Relaxed structures: VPd3

Shear strain was applied to VPd3 between [100] and [001]. The strain is the decrease of the right angle between them, in hundredths of a radian. Only the atoms relaxed in the strained cells.

VPd3 (I4/mmm), spin-polarized, relaxed in LDA (VASP):
{"group": "I4/mmm", "cell": {"a": 3.785, "c": 7.642}, "sites": [["Pd", "2b", 0, 0, 0.5], ["Pd", "4d", 0, 0.5, 0.25], ["V", "2a", 0, 0, 0]]}

VPd3 (I4/mmm), spin-polarized, relaxed in GAM (VASP) (doubtful):
{"group": "I4/mmm", "cell": {"a": 3.964, "c": 7.912}, "sites": [["Pd", "2b", 0, 0, 0.5], ["Pd", "4d", 0, 0.5, 0.25], ["V", "2a", 0, 0, 0]]}

VPd3 (I4/mmm), +1.5% shear strain between [100] and [001], spin-polarized, relaxed in r2SCAN (our DFT code):
{"group": "C2/m", "cell": {"a": 8.635, "b": 3.855, "c": 3.856, "beta": 115.66}, "sites": [["Pd", "2d", 0, 0.5, 0.5], ["Pd", "4i", 0.25, 0, 0.7508], ["V", "2a", 0, 0, 0]]}

VPd3 (I4/mmm), +1.5% shear strain between [100] and [001], spin-polarized, relaxed in PBEsol (our DFT code):
{"group": "C2/m", "cell": {"a": 8.546, "b": 3.815, "c": 3.815, "beta": 115.65}, "sites": [["Pd", "2d", 0, 0.5, 0.5], ["Pd", "4i", 0.25, 0, 0.7509], ["V", "2a", 0, 0, 0]]}

VPd3 (I4/mmm), +1.5% shear strain between [100] and [001], spin-polarized, relaxed in GAM (VASP) (doubtful):
{"group": "C2/m", "cell": {"a": 8.796, "b": 3.964, "c": 3.965, "beta": 115.93}, "sites": [["Pd", "2d", 0, 0.5, 0.5], ["Pd", "4i", 0.25, 0, 0.7508], ["V", "2a", 0, 0, 0]]}

VPd3 (I4/mmm), +3% shear strain between [100] and [001], spin-polarized, relaxed in r2SCAN (our DFT code):
{"group": "C2/m", "cell": {"a": 8.584, "b": 3.855, "c": 3.856, "beta": 114.96}, "sites": [["Pd", "2d", 0, 0.5, 0.5], ["Pd", "4i", 0.2499, 0, 0.7516], ["V", "2a", 0, 0, 0]]}

VPd3 (I4/mmm), +3% shear strain between [100] and [001], spin-polarized, relaxed in PBEsol (our DFT code):
{"group": "C2/m", "cell": {"a": 8.495, "b": 3.815, "c": 3.815, "beta": 114.96}, "sites": [["Pd", "2d", 0, 0.5, 0.5], ["Pd", "4i", 0.2499, 0, 0.7517], ["V", "2a", 0, 0, 0]]}

VPd3 (I4/mmm), +3% shear strain between [100] and [001], spin-polarized, relaxed in GAM (VASP) (doubtful):
{"group": "C2/m", "cell": {"a": 8.743, "b": 3.964, "c": 3.965, "beta": 115.23}, "sites": [["Pd", "2d", 0, 0.5, 0.5], ["Pd", "4i", 0.2499, 0, 0.7515], ["V", "2a", 0, 0, 0]]}

VPd3 (I4/mmm), +4.5% shear strain between [100] and [001], spin-polarized, relaxed in r2SCAN (our DFT code):
{"group": "C2/m", "cell": {"a": 8.532, "b": 3.855, "c": 3.856, "beta": 114.26}, "sites": [["Pd", "2d", 0, 0.5, 0.5], ["Pd", "4i", 0.2498, 0, 0.7524], ["V", "2a", 0, 0, 0]]}

VPd3 (I4/mmm), +4.5% shear strain between [100] and [001], spin-polarized, relaxed in PBEsol (our DFT code):
{"group": "C2/m", "cell": {"a": 8.445, "b": 3.815, "c": 3.816, "beta": 114.26}, "sites": [["Pd", "2d", 0, 0.5, 0.5], ["Pd", "4i", 0.2497, 0, 0.7524], ["V", "2a", 0, 0, 0]]}

VPd3 (I4/mmm), +4.5% shear strain between [100] and [001], spin-polarized, relaxed in LDA (VASP):
{"group": "C2/m", "cell": {"a": 8.375, "b": 3.785, "c": 3.786, "beta": 114.27}, "sites": [["Pd", "2d", 0, 0.5, 0.5], ["Pd", "4i", 0.2497, 0, 0.7523], ["V", "2a", 0, 0, 0]]}

VPd3 (I4/mmm), +4.5% shear strain between [100] and [001], spin-polarized, relaxed in GAM (VASP) (doubtful):
{"group": "C2/m", "cell": {"a": 8.691, "b": 3.964, "c": 3.965, "beta": 114.54}, "sites": [["Pd", "2d", 0, 0.5, 0.5], ["Pd", "4i", 0.2498, 0, 0.7522], ["V", "2a", 0, 0, 0]]}
